Relaxed structures: Bi4Ta2O11

In Bi4Ta2O11, one Ta atom in 4 (site 1 of 2) was replaced by Zr or Hf. All runs used one cell of 34 atoms, in which the atoms and the lattice relaxed.

Bi4Ta2O11 (P-1), relaxed in HSE06:
{"group": "P-1", "cell": {"a": 6.623, "b": 7.651, "c": 10.014, "alpha": 79.08, "beta": 88.8, "gamma": 89.85}, "sites": [["Bi", "2i", 0.0595, 0.0499, 0.3131], ["Bi", "2i", 0.096, 0.5461, 0.3274], ["Bi", "2i", 0.246, 0.8736, 0.026], ["Bi", "2i", 0.2703, 0.3761, 0.0192], ["O", "2i", 0.039, 0.0844, 0.1042], ["O", "2i", 0.0966, 0.6156, 0.1169], ["O", "2i", 0.1387, 0.6558, 0.6812], ["O", "2i", 0.1397, 0.2563, 0.6577], ["O", "2i", 0.2793, 0.2665, 0.2639], ["O", "2i", 0.2803, 0.8551, 0.2625], ["O", "2i", 0.3524, 0.9465, 0.7148], ["O", "2i", 0.3952, 0.1804, 0.8945], ["O", "2i", 0.4177, 0.6294, 0.9014], ["O", "2i", 0.4901, 0.4548, 0.6833], ["O", "2i", 0.4906, 0.7815, 0.4988], ["Ta", "2i", 0.4188, 0.2028, 0.6926], ["Ta", "2i", 0.4242, 0.7035, 0.6856]]}

Zr substituting for Ta (site 1 of 2) in Bi4Ta2O11 (P-1), 1 in 4, spin-polarized, relaxed in HSE06:
34
Lattice="6.637 -0.008 0.0096 0.0015 7.6697 0.0155 0.0531 1.9279 9.7543" pbc="T T T"
Bi 1.757 2.853 0.205
Bi 1.747 6.684 0.225
O 3.905 2.906 0.868
O 0.296 0.959 1.009
O 3.936 6.655 0.982
O 0.724 4.862 1.136
O 1.901 2.559 2.495
O 1.883 7.046 2.597
O 4.333 0.958 2.859
O 3.455 4.799 2.888
Ta 3.906 2.898 3.014
Ta 3.911 6.704 3.02
Bi 0.468 0.991 3.051
O 5.784 3.261 3.103
Bi 0.718 4.828 3.206
O 5.772 6.347 3.226
O 3.425 2.8 4.815
O 3.381 6.751 4.905
O 0.796 3.189 6.447
O 0.935 6.264 6.498
Bi 5.982 4.754 6.565
Ta 2.791 6.699 6.733
Bi 6.332 8.702 6.717
Zr 2.797 2.862 6.755
O 2.213 8.56 6.848
O 3.176 4.84 7.15
O 4.839 2.531 7.284
O 4.76 7.091 7.292
O 6.033 4.784 8.646
O 6.546 8.605 8.792
O 2.705 6.851 8.891
O 2.592 2.759 8.96
Bi 4.949 6.738 9.49
Bi 5.007 2.932 9.577

Zr substituting for Ta (site 1 of 2) in Bi4Ta2O11 (P-1), 1 in 4, spin-polarized, relaxed in PBEsol:
34
Lattice="6.5866 0.0017 -0.0356 0.0127 7.6654 0.0152 -0.0104 1.9267 9.681" pbc="T T T"
Bi 1.706 2.868 0.154
Bi 1.715 6.706 0.241
O 3.919 2.905 0.854
O 0.304 0.935 0.998
O 3.991 6.677 0.956
O 0.643 4.847 1.124
O 1.9 2.571 2.479
O 1.91 7.031 2.574
O 4.388 0.958 2.83
O 3.484 4.801 2.835
Ta 3.91 2.891 2.954
Ta 3.936 6.704 2.998
Bi 0.445 1.002 3.074
O 5.796 3.241 3.12
Bi 0.814 4.793 3.23
O 5.785 6.335 3.286
O 3.375 2.794 4.755
O 3.333 6.766 4.856
O 0.705 3.215 6.229
O 0.828 6.285 6.339
Bi 5.79 4.762 6.432
Bi 6.203 8.677 6.574
Zr 2.667 2.873 6.662
Ta 2.674 6.708 6.674
O 2.078 8.571 6.794
O 3.053 4.845 7.096
O 4.733 2.572 7.169
O 4.657 7.091 7.193
O 6.022 4.798 8.538
O 6.393 8.611 8.686
O 2.481 2.781 8.847
O 2.58 6.833 8.795
Bi 4.903 6.737 9.423
Bi 4.889 2.909 9.463

Zr substituting for Ta (site 1 of 2) in Bi4Ta2O11 (P-1), 1 in 4, spin-polarized, relaxed in r2SCAN:
34
Lattice="6.63 -0.0037 -0.0293 0.0065 7.6829 0.0146 -0.0027 1.9302 9.7117" pbc="T T T"
Bi 1.738 2.874 0.165
Bi 1.729 6.713 0.228
O 3.921 2.906 0.848
O 0.292 0.939 1.015
O 3.989 6.692 0.96
O 0.685 4.865 1.135
O 1.91 2.571 2.475
O 1.91 7.055 2.577
O 4.363 0.962 2.849
O 3.484 4.811 2.83
Ta 3.927 2.903 2.972
Ta 3.948 6.716 2.998
Bi 0.493 1 3.072
O 5.808 3.262 3.098
Bi 0.776 4.819 3.224
O 5.799 6.349 3.253
O 3.397 2.822 4.77
O 3.357 6.754 4.87
O 0.718 3.207 6.328
O 0.86 6.274 6.4
Bi 5.873 4.766 6.469
Bi 6.229 8.704 6.616
Zr 2.706 2.873 6.696
Ta 2.709 6.713 6.687
O 2.13 8.576 6.792
O 3.097 4.852 7.126
O 4.766 2.546 7.213
O 4.691 7.109 7.234
O 6.019 4.803 8.565
O 6.467 8.618 8.707
O 2.623 6.855 8.832
O 2.509 2.773 8.893
Bi 4.918 6.751 9.444
Bi 4.937 2.927 9.51

Hf substituting for Ta (site 1 of 2) in Bi4Ta2O11 (P-1), 1 in 4, spin-polarized, relaxed in HSE06:
34
Lattice="6.6308 -0.0067 0.0142 0.0031 7.6662 0.0169 0.0603 1.9288 9.7562" pbc="T T T"
Bi 1.761 2.865 0.209
Bi 1.744 6.691 0.226
O 3.9 2.91 0.873
O 0.301 0.947 1.007
O 3.929 6.656 0.983
O 0.73 4.859 1.135
O 1.897 2.559 2.502
O 1.883 7.043 2.604
O 4.327 0.959 2.863
O 3.449 4.798 2.893
Bi 0.461 0.987 3.049
Ta 3.896 2.896 3.027
Ta 3.906 6.701 3.024
O 5.777 3.259 3.108
Bi 0.716 4.823 3.205
O 5.769 6.346 3.223
O 3.419 2.803 4.828
O 3.385 6.75 4.909
O 0.806 3.181 6.459
O 0.94 6.269 6.508
Bi 5.992 4.756 6.572
Ta 2.801 6.696 6.737
Bi 6.346 8.706 6.723
Hf 2.808 2.859 6.77
O 2.225 8.56 6.849
O 3.18 4.835 7.139
O 4.836 2.532 7.288
O 4.763 7.087 7.299
O 6.033 4.785 8.654
O 6.55 8.611 8.798
O 2.6 2.76 8.949
O 2.709 6.843 8.896
Bi 4.95 6.734 9.495
Bi 5.011 2.931 9.579

Hf substituting for Ta (site 1 of 2) in Bi4Ta2O11 (P-1), 1 in 4, spin-polarized, relaxed in r2SCAN:
34
Lattice="6.6236 -0.0039 -0.0271 0.0062 7.6773 0.0139 0.0005 1.9279 9.7041" pbc="T T T"
Bi 1.738 2.876 0.164
Bi 1.726 6.711 0.229
O 3.918 2.895 0.852
O 0.291 0.933 1.014
O 3.983 6.701 0.956
O 0.686 4.858 1.134
O 1.903 2.571 2.476
O 1.907 7.05 2.577
O 3.478 4.809 2.816
O 4.358 0.963 2.859
Ta 3.916 2.901 2.982
Ta 3.944 6.711 2.995
Bi 0.488 0.996 3.072
O 5.797 3.261 3.112
Bi 0.778 4.812 3.224
O 5.796 6.345 3.245
O 3.375 2.836 4.777
O 3.36 6.741 4.865
O 0.728 3.197 6.343
O 0.861 6.277 6.395
Bi 5.876 4.76 6.464
Bi 6.233 8.701 6.607
Hf 2.711 2.867 6.701
Ta 2.713 6.705 6.683
O 2.146 8.574 6.774
O 3.093 4.839 7.108
O 4.754 2.541 7.199
O 4.692 7.097 7.231
O 6.015 4.806 8.56
O 6.465 8.61 8.698
O 2.621 6.845 8.825
O 2.512 2.768 8.869
Bi 4.922 6.743 9.436
Bi 4.932 2.924 9.502
